Relaxed structures: CrNbCN

One point defect at a time was put into CrNbCN: N-on-C antisite; Nb-on-Cr antisite; Cr-on-Nb antisite. The perfect cell has 28 atoms. Its lattice was held, and the atoms relaxed.

A neutral N-on-C antisite in CrNbCN (R3m), 28-atom cell, spin-polarized, relaxed in r2SCAN:
{"group": "R3", "cell": {"a": 8.172, "c": 14.623}, "sites": [["C", "9b", 0.0485, 0.8095, 0.8738], ["C", "9b", 0.1428, 0.4282, 0.2074], ["Cr", "3a", 0, 0, 0.4734], ["Cr", "9b", 0.0473, 0.8105, 0.1369], ["Cr", "9b", 0.1437, 0.428, 0.4728], ["N", "3a", 0, 0, 0.2087], ["N", "3a", 0, 0, 0.7153], ["N", "9b", 0.0463, 0.809, 0.3826], ["N", "9b", 0.1421, 0.4292, 0.716], ["Nb", "3a", 0, 0, 0.9605], ["Nb", "9b", 0.0464, 0.8092, 0.6283], ["Nb", "9b", 0.1383, 0.4229, 0.9629]]}

A neutral N-on-C antisite in CrNbCN (R3m), 28-atom cell, spin-polarized, relaxed in PBEsol:
{"group": "R3", "cell": {"a": 8.093, "c": 14.391}, "sites": [["C", "9b", 0.0474, 0.2377, 0.3189], ["C", "9b", 0.143, 0.7145, 0.6525], ["Cr", "3a", 0, 0, 0.3818], ["Cr", "9b", 0.0482, 0.2384, 0.0491], ["Cr", "9b", 0.1444, 0.7142, 0.3821], ["N", "3a", 0, 0, 0.1413], ["N", "3a", 0, 0, 0.6524], ["N", "9b", 0.0453, 0.2375, 0.808], ["N", "9b", 0.1421, 0.7127, 0.1411], ["Nb", "3a", 0, 0, 0.8963], ["Nb", "9b", 0.048, 0.2407, 0.5621], ["Nb", "9b", 0.1427, 0.7139, 0.8956]]}

A neutral Nb-on-Cr antisite in CrNbCN (R3m), 28-atom cell, spin-polarized, relaxed in r2SCAN:
{"group": "R3", "cell": {"a": 8.172, "c": 14.623}, "sites": [["C", "3a", 0, 0, 0.0629], ["C", "9b", 0.0464, 0.8088, 0.7303], ["C", "9b", 0.1392, 0.4238, 0.0683], ["Cr", "9b", 0.0493, 0.81, 0.9958], ["Cr", "9b", 0.1434, 0.4283, 0.3292], ["N", "3a", 0, 0, 0.5749], ["N", "9b", 0.0501, 0.8072, 0.2392], ["N", "9b", 0.1415, 0.4294, 0.5733], ["Nb", "3a", 0, 0, 0.3236], ["Nb", "3a", 0, 0, 0.8189], ["Nb", "9b", 0.0495, 0.8091, 0.4879], ["Nb", "9b", 0.1429, 0.4251, 0.8158]]}

A neutral Nb-on-Cr antisite in CrNbCN (R3m), 28-atom cell, spin-polarized, relaxed in PBEsol:
{"group": "R3", "cell": {"a": 8.093, "c": 14.391}, "sites": [["C", "3a", 0, 0, 0.2259], ["C", "9b", 0.0493, 0.2436, 0.8851], ["C", "9b", 0.1426, 0.7135, 0.2251], ["Cr", "9b", 0.0502, 0.2408, 0.6193], ["Cr", "9b", 0.1431, 0.7178, 0.9534], ["N", "3a", 0, 0, 0.7117], ["N", "9b", 0.0443, 0.2368, 0.3792], ["N", "9b", 0.1402, 0.7181, 0.7129], ["Nb", "3a", 0, 0, 0.4678], ["Nb", "3a", 0, 0, 0.9649], ["Nb", "9b", 0.0527, 0.2414, 0.1368], ["Nb", "9b", 0.1428, 0.717, 0.4647]]}

A neutral Cr-on-Nb antisite in CrNbCN (R3m), 28-atom cell, spin-polarized, relaxed in r2SCAN:
{"group": "R3", "cell": {"a": 8.172, "c": 14.623}, "sites": [["C", "3a", 0, 0, 0.4948], ["C", "9b", 0.0465, 0.8151, 0.1627], ["C", "9b", 0.1434, 0.4283, 0.4938], ["Cr", "3a", 0, 0, 0.2547], ["Cr", "3a", 0, 0, 0.7574], ["Cr", "9b", 0.0493, 0.8109, 0.4215], ["Cr", "9b", 0.1425, 0.4272, 0.7557], ["N", "3a", 0, 0, 0.0007], ["N", "9b", 0.0472, 0.8093, 0.6677], ["N", "9b", 0.1476, 0.4341, 0.0004], ["Nb", "9b", 0.0511, 0.8091, 0.9151], ["Nb", "9b", 0.1422, 0.4242, 0.2472]]}

A neutral Cr-on-Nb antisite in CrNbCN (R3m), 28-atom cell, spin-polarized, relaxed in PBEsol (doubtful):
{"group": "R3", "cell": {"a": 8.093, "c": 14.391}, "sites": [["C", "3a", 0, 0, 0.5071], ["C", "9b", 0.0471, 0.2389, 0.1751], ["C", "9b", 0.1465, 0.7151, 0.508], ["Cr", "3a", 0, 0, 0.2386], ["Cr", "3a", 0, 0, 0.7611], ["Cr", "9b", 0.0519, 0.2345, 0.9042], ["Cr", "9b", 0.1472, 0.7171, 0.243], ["N", "3a", 0, 0, 0.997], ["N", "9b", 0.0445, 0.2233, 0.6684], ["N", "9b", 0.1459, 0.7178, 0.9975], ["Nb", "9b", 0.0506, 0.2431, 0.4181], ["Nb", "9b", 0.1424, 0.7174, 0.751]]}
